NiAuIn4 (P4/mmm)

The starting structure is a calculated one from the Alexandria database (agm005837029).

Method
Structure relaxed by r2SCAN in our DFT code. Relaxed separately: PBEsol (our DFT code).

Computing times, on virtual CPUs of a shared Intel Xeon server
Method | k-points | One run
r2SCAN (our DFT code) | 8×8×5 | 63 s on 1 CPU
PBEsol (our DFT code) | 8×8×5 | 60 s on 1 CPU
OFR2 (VASP) | 8×8×5 | not given
LAK (VASP) | 8×8×5 | not given
HSE06 (our DFT code) | 7×7×4 | 67 s on 4 CPUs
HSEsol+SOC (our DFT code) | 7×7×4 | 3.5 min on 12 CPUs
One run is the wall time to compute the 6-atom cell from scratch, at fixed geometry with those k-points, plus any analysis of its bands, orbitals and charges, which differs between methods.

The properties listed below are for a state with no moment on Ni. The plasma energy is the unscreened one, from the bands' slopes on the Fermi surface, which was sampled on a fine grid of its own, and not on the k-mesh. It is not the plasmon's energy, which is shifted by transitions between bands. Among metals that have been measured, Drude fits to optical data mostly come within 10% of such values for simple and noble metals. They are up to about 40% lower for transition metals and their compounds, and lower still for strongly correlated ones. The mean over directions is a root mean square. Spin-orbit coupling can matter with Au: in tests on metals with 5d elements, it lowered the plasma energy by 5% typically and 17% at most. The resistivity is only the part that phonons cause in a perfect, ordered crystal, by the Boltzmann equation with harmonic phonons and no thermal expansion. In tests, half of 74 compounds measured 1.1 to 2 times r2SCAN's value, or 1.2 to 2.1 times PBEsol's, in part from their defects. A quarter measured more, carbides often several times as much, and a few about a third less than was computed. Spin-orbit coupling is left out, and can matter with Au: in tests with Ta, W, Re, Ir and Pt, leaving it out put the resistivity 4 to 36% low. The mean over directions is the inverse of the mean conductivity, and is near a polycrystal's value.

Structure
The crystal is tetragonal (P4/mmm). Its primitive cell in POSCAR format:
NiAuIn4
1.0
4.4303 0 0
0 4.4303 0
0 0 6.5678
Ni In Au
1 4 1
Direct
0 0 0
0 0.5 0.2294
0 0.5 0.7706
0.5 0 0.2294
0.5 0 0.7706
0.5 0.5 0.5

Properties
Method | Formation energy (eV/atom) | Volume per atom (Å³) | Resistivity from phonons at 300 K (mean over directions), in μΩ cm | Drude plasma energy (mean over directions), in eV
r2SCAN | −0.248 | 21.49 | 6.63 | 7.12
PBEsol | −0.198 | 21.11 | 6.29 | 7.05

It has no band gap in r2SCAN. It has none in HSE06 or HSEsol+SOC either.

Stability
At 0 K, r2SCAN finds no imaginary vibration in a supercell of 108 atoms.